Relaxed structures: BN

In BN, every N atom was replaced by P or As. Each began in the structure of BN, and the atoms and the lattice relaxed within its symmetry.

BP (Fmm2), relaxed in rVV10 (VASP):
{"group": "Fmm2", "cell": {"a": 3.219, "b": 7.539, "c": 5.565}, "sites": [["B", "4a", 0, 0, 0.9999], ["P", "4a", 0, 0, 0.3334]]}

BAs (Fmm2), relaxed in rVV10 (VASP):
{"group": "Fmm2", "cell": {"a": 3.408, "b": 7.745, "c": 5.888}, "sites": [["As", "4a", 0, 0, 0.3335], ["B", "4a", 0, 0, 0.9998]]}
